Relaxed structures: GaAl3N4

In GaAl3N4, every Al atom was replaced by Sc, Y or In. Each began in the structure of GaAl3N4, and the atoms and the lattice relaxed within its symmetry.

GaSc3N4 (P-43m), relaxed in PBE (VASP):
{"group": "P-43m", "cell": {"a": 4.815}, "sites": [["Ga", "1a", 0, 0, 0], ["N", "4e", 0.2429, 0.2429, 0.2429], ["Sc", "3c", 0, 0.5, 0.5]]}

GaY3N4 (P-43m), relaxed in PBE (VASP):
{"group": "P-43m", "cell": {"a": 5.104}, "sites": [["Ga", "1a", 0, 0, 0], ["N", "4e", 0.2338, 0.2338, 0.2338], ["Y", "3c", 0, 0.5, 0.5]]}
